Relaxed structures: TiCoSb

Biaxial strain was applied to TiCoSb in the (001) plane. Positive strain is tensile. Indices refer to the conventional cell of the ordered crystal (F-43m). The atoms and the rest of the lattice relaxed, so that the only stress is the imposed one.

TiCoSb (F-43m), relaxed in rVV10 (Quantum ESPRESSO):
{"group": "F-43m", "cell": {"a": 5.926}, "sites": [["Co", "4d", 0.25, 0.25, 0.75], ["Sb", "4b", 0, 0, 0.5], ["Ti", "4a", 0, 0, 0]]}

TiCoSb (F-43m), relaxed in WC (SIESTA):
{"group": "F-43m", "cell": {"a": 5.847}, "sites": [["Co", "4c", 0.25, 0.25, 0.25], ["Sb", "4b", 0, 0, 0.5], ["Ti", "4a", 0, 0, 0]]}

TiCoSb (F-43m), -1.2% biaxial strain in the (001) plane, relaxed in rVV10 (Quantum ESPRESSO):
{"group": "I-4m2", "cell": {"a": 4.14, "c": 5.975}, "sites": [["Co", "2d", 0, 0.5, 0.75], ["Sb", "2b", 0, 0, 0.5], ["Ti", "2a", 0, 0, 0]]}

TiCoSb (F-43m), -1.2% biaxial strain in the (001) plane, relaxed in WC (SIESTA):
{"group": "I-4m2", "cell": {"a": 4.085, "c": 5.893}, "sites": [["Co", "2d", 0, 0.5, 0.75], ["Sb", "2b", 0, 0, 0.5], ["Ti", "2a", 0, 0, 0]]}

TiCoSb (F-43m), +1.2% biaxial strain in the (001) plane, relaxed in rVV10 (Quantum ESPRESSO):
{"group": "I-4m2", "cell": {"a": 4.241, "c": 5.881}, "sites": [["Co", "2c", 0, 0.5, 0.25], ["Sb", "2b", 0, 0, 0.5], ["Ti", "2a", 0, 0, 0]]}

TiCoSb (F-43m), +1.2% biaxial strain in the (001) plane, relaxed in WC (SIESTA):
{"group": "I-4m2", "cell": {"a": 4.184, "c": 5.803}, "sites": [["Co", "2d", 0, 0.5, 0.75], ["Sb", "2b", 0, 0, 0.5], ["Ti", "2a", 0, 0, 0]]}

TiCoSb (F-43m), +2.4% biaxial strain in the (001) plane, relaxed in rVV10 (Quantum ESPRESSO):
{"group": "I-4m2", "cell": {"a": 4.291, "c": 5.838}, "sites": [["Co", "2d", 0, 0.5, 0.75], ["Sb", "2b", 0, 0, 0.5], ["Ti", "2a", 0, 0, 0]]}

TiCoSb (F-43m), +2.4% biaxial strain in the (001) plane, relaxed in WC (SIESTA):
{"group": "I-4m2", "cell": {"a": 4.234, "c": 5.761}, "sites": [["Co", "2d", 0, 0.5, 0.75], ["Sb", "2b", 0, 0, 0.5], ["Ti", "2a", 0, 0, 0]]}

TiCoSb (F-43m), +2.4% biaxial strain in the (001) plane, other dimensions held, relaxed in rVV10 (Quantum ESPRESSO):
{"group": "I-4m2", "cell": {"a": 4.291, "c": 5.926}, "sites": [["Co", "2d", 0, 0.5, 0.75], ["Sb", "2b", 0, 0, 0.5], ["Ti", "2a", 0, 0, 0]]}

TiCoSb (F-43m), +2.4% biaxial strain in the (001) plane, other dimensions held, relaxed in WC (SIESTA):
{"group": "I-4m2", "cell": {"a": 4.234, "c": 5.847}, "sites": [["Co", "2d", 0, 0.5, 0.75], ["Sb", "2b", 0, 0, 0.5], ["Ti", "2a", 0, 0, 0]]}
